Relaxed structures: Po

One point defect at a time was put into pure Po: Po vacancy; Ar interstitial; C interstitial. The perfect cell has 32 atoms. In each cell the atoms and the lattice relaxed.

A neutral Po vacancy in Po (R-3m), 32-atom cell, relaxed in PBEsol (VASP):
{"group": "R-3m", "cell": {"a": 18.991, "c": 10.843}, "sites": [["Po", "3b", 0, 0, 0.5], ["Po", "9d", 0, 0.5, 0.5], ["Po", "9e", 0, 0.5, 0], ["Po", "18f", 0, 0.2499, 0], ["Po", "18g", 0, 0.2494, 0.5], ["Po", "18h", 0.0826, 0.1652, 0.6703], ["Po", "18h", 0.0843, 0.1686, 0.1654]]}

A neutral Ar interstitial in Po (R-3m), 32-atom cell, relaxed in PBEsol (VASP):
{"group": "R-3m", "cell": {"a": 19.107, "c": 11.186}, "sites": [["Ar", "3b", 0, 0, 0.5], ["Po", "6c", 0, 0, 0.2187], ["Po", "18h", 0.0007, 0.5003, 0.7473], ["Po", "18h", 0.0846, 0.1691, 0.9196], ["Po", "18h", 0.0906, 0.1813, 0.4079], ["Po", "36i", 0.0003, 0.2515, 0.2472]]}

A neutral C interstitial in Po (R-3m), 32-atom cell, relaxed in PBEsol (VASP):
{"group": "R-3m", "cell": {"a": 19.151, "c": 10.776}, "sites": [["C", "3b", 0, 0, 0.5], ["Po", "6c", 0, 0, 0.2515], ["Po", "18h", 0.0008, 0.5004, 0.2507], ["Po", "18h", 0.0832, 0.1664, 0.418], ["Po", "18h", 0.0833, 0.1666, 0.9169], ["Po", "36i", 0.0013, 0.2507, 0.25]]}
